Computed properties of In6GaAsP2Sb4 (Cm)

This crystal was modelled from In6GaAs3Sb4 (Cm; itself made from InSb by substitution) by replacing 66.7% of the As by P in an ordered pattern.

We optimised the atoms and lattice with plane-wave r2SCAN in VASP, keeping the symmetry. We then ran the hybrid HSE06 (VASP) on the result. For comparison we relaxed it with PBEsol (VASP).

Computing times, on virtual CPUs of a shared Intel Xeon server
Method | k-points | One run
r2SCAN (VASP) | 6×6×3 | 4.8 min on 16 CPUs
PBEsol (VASP) | 6×6×3 | 3.9 min on 8 CPUs
HSE06 (VASP) | 3×3×2 | 7.5 min on 16 CPUs
One run is the wall time to compute the 14-atom cell from scratch, at fixed geometry with those k-points, plus any analysis of its bands, orbitals and charges, which differs between methods.

Spin-orbit coupling is left out of the properties listed below, though the crystal holds Sb. The formation energy's elemental references include orthorhombic P.

data_In6GaAsP2Sb4
_symmetry_space_group_name_H-M 'Cm'
_symmetry_Int_Tables_number 8
_cell_length_a 19.232
_cell_length_b 4.416
_cell_length_c 10.772
_cell_angle_alpha 90
_cell_angle_beta 111.81
_cell_angle_gamma 90
loop_
_atom_site_label
_atom_site_fract_x
_atom_site_fract_y
_atom_site_fract_z
Ga1 0.2926 0 0.8709
P1 0.2885 0 0.091
P2 0.4251 0 0.5434
As1 0.85 0 0.8287
In1 0.9902 0 0.0007
In2 0.4153 0 0.2962
In3 0.865 0 0.5903
In4 0.7218 0 0.1168
In5 0.1485 0 0.4258
In6 0.564 0 0.6965
Sb1 0.7239 0 0.38
Sb2 0.1521 0 0.6876
Sb3 0.5674 0 0.9585
Sb4 0.9954 0 0.2636

At 0 K, the machine-learned potential PET-MAD-S 1.6+D3(BJ) finds no imaginary vibration in a supercell of 56 atoms.

Method | Band gap (eV) | Formation energy (eV/atom) | Volume per atom (Å³)
r2SCAN | 0.00 | −0.256 | 30.34
HSE06 | 0.26 | n/a | n/a
PBEsol | 0.00 | −0.098 | 29.88

It has no band gap in r2SCAN.